Cubic RbAgF3 from first principles

The starting structure is Materials Project mp-7767.

Structure relaxed by LDA in our DFT code. Relaxed separately: the machine-learned potential SevenNet-0, r2SCAN (our DFT code) and PBEsol (VASP).

Computing times, on virtual CPUs of a shared Intel Xeon (Granite Rapids) server
Method | k-points | One run
LDA (our DFT code) | 9×9×9 | 14 s on 1 CPU
PBEsol (VASP) | 9×9×9 | not given
r2SCAN (our DFT code) | 9×9×9 | 10 s on 1 CPU
SevenNet-0 | n/a | under 1 s on 1 CPU
One run is the wall time to compute the 5-atom cell from scratch, at fixed geometry with those k-points, plus any analysis of its bands, orbitals and charges, which differs between methods.

The density of states is a broadened average over interpolated bands, and can be 20% or more from the value at the Fermi level itself. The k-mesh alone can make changes of about 3% in the density of states, so its trend here is hardly resolved.

The crystal is cubic (Pm-3m). Its primitive cell in fractional coordinates:
a, b, c = 4.257, 4.257, 4.257 Å; α, β, γ = 90°, 90°, 90°
F 0.5 0 0
F 0 0.5 0
F 0.5 0.5 0.5
Rb 0 0 0.5
Ag 0.5 0.5 0

Property | LDA | SevenNet-0 | r2SCAN | PBEsol
Formation energy (eV/atom) | −2.034 | −1.843 | −2.068 | −1.880
Volume per atom (Å³) | 15.43 | 17.39 | 16.46 | 16.27
Bulk modulus (GPa) | 82 | 42 | 69 | n/a
Density of states at E_F (states/eV per atom) | 0.26 | n/a | 0.28 | 0.27
Shear modulus (GPa) | 22 | 13 | 21 | n/a
Debye temperature from elasticity (K) | 273 | 211 | 268 | n/a
Highest phonon at Γ (cm⁻¹) | 478 | 329 | 441 | 436

It has no band gap in LDA, and the states at the Fermi level are mainly Ag d and F p.

A sample of this composition has been made, with a cell that fits I4/mcm (Koteras et al., 2021).

At 0 K, LDA finds no imaginary vibration at the zone centre, though SevenNet-0 finds it unstable, with imaginary vibration in a supercell of 40 atoms (down to 41i cm⁻¹).